Relaxed structures: ZnGeO3

In ZnGeO3, one Zn atom in 8 was replaced by Ga, Cd or In. All runs used one cell of 40 atoms, in which the atoms and the lattice relaxed.

ZnGeO3 (R3c), relaxed in vdW-DF2 (VASP):
{"group": "R3c", "cell": {"a": 5.198, "c": 13.575}, "sites": [["Ge", "6a", 0, 0, 0.2743], ["O", "18b", 0.0136, 0.3842, 0.038], ["Zn", "6a", 0, 0, 0.4997]]}

ZnGeO3 (R3c), relaxed in r2SCAN+D3(BJ)-ATM (our DFT code):
{"group": "R3c", "cell": {"a": 5.008, "c": 13.019}, "sites": [["Ge", "6a", 0, 0, 0.2766], ["O", "18b", 0.0116, 0.3875, 0.0369], ["Zn", "6a", 0, 0, 0.0006]]}

Ga substituting for Zn in ZnGeO3 (R3c), 1 in 8, relaxed in r2SCAN (our DFT code):
{"group": "R3", "cell": {"a": 10.058, "c": 13.241}, "sites": [["Ga", "3a", 0, 0, 0.0157], ["Ge", "3a", 0, 0, 0.2308], ["Ge", "3a", 0, 0, 0.7234], ["Ge", "9b", 0.1655, 0.3348, 0.5561], ["Ge", "9b", 0.168, 0.8315, 0.0574], ["O", "9b", 0.0028, 0.821, 0.9637], ["O", "9b", 0.006, 0.1926, 0.462], ["O", "9b", 0.0062, 0.6917, 0.4633], ["O", "9b", 0.0104, 0.3161, 0.9594], ["O", "9b", 0.0197, 0.1567, 0.1248], ["O", "9b", 0.0232, 0.8604, 0.6286], ["O", "9b", 0.1736, 0.0261, 0.7937], ["O", "9b", 0.175, 0.1501, 0.2958], ["Zn", "3a", 0, 0, 0.5046], ["Zn", "9b", 0.1662, 0.3337, 0.8339], ["Zn", "9b", 0.168, 0.3374, 0.3354]]}

Ga substituting for Zn in ZnGeO3 (R3c), 1 in 8, relaxed in PBEsol (our DFT code):
{"group": "R3", "cell": {"a": 10.083, "c": 13.269}, "sites": [["Ga", "3a", 0, 0, 0.0157], ["Ge", "3a", 0, 0, 0.231], ["Ge", "3a", 0, 0, 0.7237], ["Ge", "9b", 0.1655, 0.3347, 0.5564], ["Ge", "9b", 0.1679, 0.8313, 0.0576], ["O", "9b", 0.0038, 0.8216, 0.9635], ["O", "9b", 0.0067, 0.1919, 0.4617], ["O", "9b", 0.0071, 0.6912, 0.4628], ["O", "9b", 0.011, 0.3173, 0.9592], ["O", "9b", 0.0186, 0.1561, 0.1249], ["O", "9b", 0.0217, 0.8597, 0.6283], ["O", "9b", 0.1742, 0.0252, 0.7935], ["O", "9b", 0.1757, 0.1514, 0.2954], ["Zn", "3a", 0, 0, 0.5051], ["Zn", "9b", 0.1663, 0.334, 0.8345], ["Zn", "9b", 0.1678, 0.3372, 0.336]]}

Ga substituting for Zn in ZnGeO3 (R3c), 1 in 8, relaxed in vdW-DF2 (VASP):
{"group": "R3", "cell": {"a": 10.42, "c": 13.761}, "sites": [["Ga", "3a", 0, 0, 0.0165], ["Ge", "3a", 0, 0, 0.2345], ["Ge", "3a", 0, 0, 0.7263], ["Ge", "9b", 0.1654, 0.3353, 0.5586], ["Ge", "9b", 0.1683, 0.831, 0.0599], ["O", "9b", 0.003, 0.8225, 0.9628], ["O", "9b", 0.0068, 0.1909, 0.4612], ["O", "9b", 0.0071, 0.6903, 0.4625], ["O", "9b", 0.0117, 0.3192, 0.9579], ["O", "9b", 0.0182, 0.1565, 0.1233], ["O", "9b", 0.0212, 0.859, 0.6277], ["O", "9b", 0.1745, 0.0243, 0.7927], ["O", "9b", 0.1759, 0.1523, 0.2955], ["Zn", "3a", 0, 0, 0.5055], ["Zn", "9b", 0.1666, 0.3344, 0.8339], ["Zn", "9b", 0.1684, 0.3378, 0.3355]]}

Ga substituting for Zn in ZnGeO3 (R3c), 1 in 8, relaxed in r2SCAN+D3(BJ)-ATM (our DFT code):
{"group": "R3", "cell": {"a": 10.042, "c": 13.207}, "sites": [["Ga", "3a", 0, 0, 0.0155], ["Ge", "3a", 0, 0, 0.2307], ["Ge", "3a", 0, 0, 0.7234], ["Ge", "9b", 0.1655, 0.3348, 0.556], ["Ge", "9b", 0.168, 0.8315, 0.0573], ["O", "9b", 0.0029, 0.8209, 0.9637], ["O", "9b", 0.006, 0.1926, 0.4621], ["O", "9b", 0.0061, 0.6917, 0.4633], ["O", "9b", 0.0103, 0.3161, 0.9595], ["O", "9b", 0.0196, 0.1567, 0.125], ["O", "9b", 0.0233, 0.8604, 0.6288], ["O", "9b", 0.1736, 0.0261, 0.7938], ["O", "9b", 0.175, 0.1501, 0.2958], ["Zn", "3a", 0, 0, 0.5045], ["Zn", "9b", 0.1662, 0.3337, 0.8338], ["Zn", "9b", 0.168, 0.3373, 0.3352]]}

Ga substituting for Zn in ZnGeO3 (R3c), 1 in 8, relaxed in HSE06 (our DFT code):
{"group": "R3", "cell": {"a": 10.05, "c": 13.247}, "sites": [["Ga", "3a", 0, 0, 0.0157], ["Ge", "3a", 0, 0, 0.2305], ["Ge", "3a", 0, 0, 0.7233], ["Ge", "9b", 0.1655, 0.3349, 0.556], ["Ge", "9b", 0.168, 0.8315, 0.0572], ["O", "9b", 0.0023, 0.8204, 0.9638], ["O", "9b", 0.0059, 0.1933, 0.462], ["O", "9b", 0.0061, 0.6923, 0.4634], ["O", "9b", 0.0102, 0.3154, 0.9592], ["O", "9b", 0.0206, 0.157, 0.1246], ["O", "9b", 0.0241, 0.8611, 0.6287], ["O", "9b", 0.1733, 0.0267, 0.7936], ["O", "9b", 0.175, 0.1493, 0.2959], ["Zn", "3a", 0, 0, 0.5049], ["Zn", "9b", 0.1661, 0.3338, 0.8341], ["Zn", "9b", 0.168, 0.3374, 0.3357]]}

Cd substituting for Zn in ZnGeO3 (R3c), 1 in 8, relaxed in r2SCAN (our DFT code):
{"group": "R3", "cell": {"a": 10.102, "c": 13.037}, "sites": [["Cd", "3a", 0, 0, 0.9827], ["Ge", "3a", 0, 0, 0.2216], ["Ge", "3a", 0, 0, 0.7243], ["Ge", "9b", 0.0047, 0.5027, 0.2237], ["Ge", "9b", 0.1678, 0.3363, 0.057], ["O", "9b", 0.0031, 0.3113, 0.9649], ["O", "9b", 0.0064, 0.697, 0.4623], ["O", "9b", 0.0066, 0.1931, 0.4635], ["O", "9b", 0.0076, 0.7968, 0.9618], ["O", "9b", 0.0188, 0.8609, 0.6309], ["O", "9b", 0.023, 0.1642, 0.1305], ["O", "9b", 0.1696, 0.1423, 0.2963], ["O", "9b", 0.1701, 0.026, 0.8007], ["Zn", "3a", 0, 0, 0.4996], ["Zn", "9b", 0.0019, 0.5024, 0.9986], ["Zn", "9b", 0.1654, 0.8308, 0.8324]]}

Cd substituting for Zn in ZnGeO3 (R3c), 1 in 8, relaxed in PBEsol (our DFT code):
{"group": "R3", "cell": {"a": 10.125, "c": 13.079}, "sites": [["Cd", "3a", 0, 0, 0.9844], ["Ge", "3a", 0, 0, 0.2221], ["Ge", "3a", 0, 0, 0.7248], ["Ge", "9b", 0.0046, 0.5025, 0.224], ["Ge", "9b", 0.1677, 0.3363, 0.0575], ["O", "9b", 0.0039, 0.3128, 0.9644], ["O", "9b", 0.0071, 0.696, 0.4618], ["O", "9b", 0.0074, 0.1923, 0.463], ["O", "9b", 0.0085, 0.7987, 0.9611], ["O", "9b", 0.0174, 0.8601, 0.6304], ["O", "9b", 0.0215, 0.1637, 0.1303], ["O", "9b", 0.1705, 0.144, 0.2959], ["O", "9b", 0.1711, 0.0253, 0.8001], ["Zn", "3a", 0, 0, 0.5009], ["Zn", "9b", 0.0018, 0.5023, 0.9997], ["Zn", "9b", 0.1654, 0.831, 0.8335]]}

Cd substituting for Zn in ZnGeO3 (R3c), 1 in 8, relaxed in vdW-DF2 (VASP):
{"group": "R3", "cell": {"a": 10.468, "c": 13.58}, "sites": [["Cd", "3a", 0, 0, 0.9881], ["Ge", "3a", 0, 0, 0.2252], ["Ge", "3a", 0, 0, 0.7263], ["Ge", "9b", 0.0048, 0.503, 0.2256], ["Ge", "9b", 0.1679, 0.3364, 0.0595], ["O", "9b", 0.004, 0.3137, 0.9637], ["O", "9b", 0.0068, 0.6948, 0.4611], ["O", "9b", 0.0079, 0.1915, 0.4624], ["O", "9b", 0.0095, 0.8002, 0.9597], ["O", "9b", 0.0164, 0.8593, 0.6295], ["O", "9b", 0.0201, 0.1636, 0.1299], ["O", "9b", 0.1704, 0.1453, 0.2957], ["O", "9b", 0.1715, 0.0248, 0.7987], ["Zn", "3a", 0, 0, 0.5006], ["Zn", "9b", 0.0012, 0.5016, 0.9995], ["Zn", "9b", 0.1652, 0.8316, 0.8335]]}

Cd substituting for Zn in ZnGeO3 (R3c), 1 in 8, relaxed in r2SCAN+D3(BJ)-ATM (our DFT code):
{"group": "R3", "cell": {"a": 10.086, "c": 13.003}, "sites": [["Cd", "3a", 0, 0, 0.9822], ["Ge", "3a", 0, 0, 0.2215], ["Ge", "3a", 0, 0, 0.7242], ["Ge", "9b", 0.0047, 0.5027, 0.2237], ["Ge", "9b", 0.1678, 0.3363, 0.057], ["O", "9b", 0.0031, 0.3112, 0.965], ["O", "9b", 0.0064, 0.697, 0.4625], ["O", "9b", 0.0066, 0.1931, 0.4636], ["O", "9b", 0.0075, 0.7967, 0.962], ["O", "9b", 0.0188, 0.8609, 0.631], ["O", "9b", 0.0231, 0.1642, 0.1306], ["O", "9b", 0.1696, 0.1422, 0.2964], ["O", "9b", 0.1701, 0.0259, 0.8009], ["Zn", "3a", 0, 0, 0.4994], ["Zn", "9b", 0.002, 0.5024, 0.9984], ["Zn", "9b", 0.1654, 0.8308, 0.8321]]}

Cd substituting for Zn in ZnGeO3 (R3c), 1 in 8, relaxed in HSE06 (our DFT code):
{"group": "R3", "cell": {"a": 10.091, "c": 13.043}, "sites": [["Cd", "3a", 0, 0, 0.9833], ["Ge", "3a", 0, 0, 0.2216], ["Ge", "3a", 0, 0, 0.7241], ["Ge", "9b", 0.0045, 0.5026, 0.2235], ["Ge", "9b", 0.1678, 0.3362, 0.0569], ["O", "9b", 0.0031, 0.3104, 0.9648], ["O", "9b", 0.0062, 0.6974, 0.4624], ["O", "9b", 0.0065, 0.1937, 0.4634], ["O", "9b", 0.0074, 0.7968, 0.9618], ["O", "9b", 0.0197, 0.8615, 0.6308], ["O", "9b", 0.0239, 0.1644, 0.1306], ["O", "9b", 0.1697, 0.1417, 0.2963], ["O", "9b", 0.1702, 0.0267, 0.8004], ["Zn", "3a", 0, 0, 0.5], ["Zn", "9b", 0.0019, 0.5023, 0.999], ["Zn", "9b", 0.1656, 0.831, 0.8329]]}

In substituting for Zn in ZnGeO3 (R3c), 1 in 8, relaxed in r2SCAN (our DFT code):
{"group": "R3", "cell": {"a": 10.133, "c": 13.235}, "sites": [["Ge", "3a", 0, 0, 0.2289], ["Ge", "3a", 0, 0, 0.7243], ["Ge", "9b", 0.004, 0.5009, 0.2224], ["Ge", "9b", 0.17, 0.3402, 0.0579], ["In", "3a", 0, 0, 0.0017], ["O", "9b", 0.0057, 0.8054, 0.9609], ["O", "9b", 0.0062, 0.6944, 0.4623], ["O", "9b", 0.0068, 0.3141, 0.9615], ["O", "9b", 0.0074, 0.1917, 0.4623], ["O", "9b", 0.0203, 0.8607, 0.6295], ["O", "9b", 0.0215, 0.1616, 0.1269], ["O", "9b", 0.1715, 0.0256, 0.7974], ["O", "9b", 0.172, 0.147, 0.2959], ["Zn", "3a", 0, 0, 0.5052], ["Zn", "9b", 0.1661, 0.8323, 0.834], ["Zn", "9b", 0.1677, 0.832, 0.3345]]}

In substituting for Zn in ZnGeO3 (R3c), 1 in 8, relaxed in PBEsol (our DFT code):
{"group": "R3", "cell": {"a": 10.156, "c": 13.267}, "sites": [["Ge", "3a", 0, 0, 0.229], ["Ge", "3a", 0, 0, 0.7248], ["Ge", "9b", 0.004, 0.5008, 0.2227], ["Ge", "9b", 0.17, 0.3402, 0.0582], ["In", "3a", 0, 0, 0.0021], ["O", "9b", 0.0067, 0.8065, 0.9605], ["O", "9b", 0.007, 0.6937, 0.4618], ["O", "9b", 0.0076, 0.3155, 0.9613], ["O", "9b", 0.0081, 0.1909, 0.4619], ["O", "9b", 0.0189, 0.86, 0.6291], ["O", "9b", 0.0203, 0.1609, 0.1269], ["O", "9b", 0.1723, 0.0249, 0.7972], ["O", "9b", 0.1727, 0.1484, 0.2954], ["Zn", "3a", 0, 0, 0.5059], ["Zn", "9b", 0.1661, 0.8321, 0.8347], ["Zn", "9b", 0.1677, 0.832, 0.3353]]}

In substituting for Zn in ZnGeO3 (R3c), 1 in 8, relaxed in vdW-DF2 (VASP):
{"group": "R3", "cell": {"a": 10.496, "c": 13.795}, "sites": [["Ge", "3a", 0, 0, 0.2345], ["Ge", "3a", 0, 0, 0.7269], ["Ge", "9b", 0.0035, 0.5006, 0.2247], ["Ge", "9b", 0.1702, 0.3409, 0.0612], ["In", "3a", 0, 0, 0.0064], ["O", "9b", 0.0057, 0.8089, 0.9589], ["O", "9b", 0.0064, 0.692, 0.4614], ["O", "9b", 0.0081, 0.3171, 0.9592], ["O", "9b", 0.009, 0.1903, 0.4612], ["O", "9b", 0.0182, 0.8592, 0.6278], ["O", "9b", 0.0197, 0.1622, 0.1257], ["O", "9b", 0.1731, 0.0243, 0.7946], ["O", "9b", 0.1734, 0.1498, 0.2961], ["Zn", "3a", 0, 0, 0.5067], ["Zn", "9b", 0.0002, 0.5006, 0.5017], ["Zn", "9b", 0.1683, 0.3369, 0.335]]}

In substituting for Zn in ZnGeO3 (R3c), 1 in 8, relaxed in r2SCAN+D3(BJ)-ATM (our DFT code):
{"group": "R3", "cell": {"a": 10.117, "c": 13.196}, "sites": [["Ge", "3a", 0, 0, 0.2286], ["Ge", "3a", 0, 0, 0.7243], ["Ge", "9b", 0.004, 0.5009, 0.2224], ["Ge", "9b", 0.17, 0.3402, 0.0578], ["In", "3a", 0, 0, 0.0011], ["O", "9b", 0.0057, 0.8052, 0.9611], ["O", "9b", 0.0062, 0.6944, 0.4624], ["O", "9b", 0.0068, 0.3141, 0.9616], ["O", "9b", 0.0074, 0.1917, 0.4624], ["O", "9b", 0.0203, 0.8607, 0.6297], ["O", "9b", 0.0215, 0.1615, 0.127], ["O", "9b", 0.1714, 0.0256, 0.7977], ["O", "9b", 0.1719, 0.147, 0.2959], ["Zn", "3a", 0, 0, 0.505], ["Zn", "9b", 0.1661, 0.8322, 0.8337], ["Zn", "9b", 0.1676, 0.832, 0.3342]]}

In substituting for Zn in ZnGeO3 (R3c), 1 in 8, relaxed in HSE06 (our DFT code):
{"group": "R3", "cell": {"a": 10.123, "c": 13.244}, "sites": [["Ge", "3a", 0, 0, 0.2289], ["Ge", "3a", 0, 0, 0.7241], ["Ge", "9b", 0.0038, 0.5008, 0.2223], ["Ge", "9b", 0.17, 0.3401, 0.0579], ["In", "3a", 0, 0, 0.0023], ["O", "9b", 0.005, 0.8055, 0.961], ["O", "9b", 0.0061, 0.6948, 0.4624], ["O", "9b", 0.0067, 0.3133, 0.9612], ["O", "9b", 0.0074, 0.1925, 0.4622], ["O", "9b", 0.0212, 0.8614, 0.6294], ["O", "9b", 0.0225, 0.1619, 0.1268], ["O", "9b", 0.1715, 0.0263, 0.797], ["O", "9b", 0.1721, 0.1464, 0.296], ["Zn", "3a", 0, 0, 0.5055], ["Zn", "9b", 0.1663, 0.8325, 0.8344], ["Zn", "9b", 0.168, 0.832, 0.3349]]}
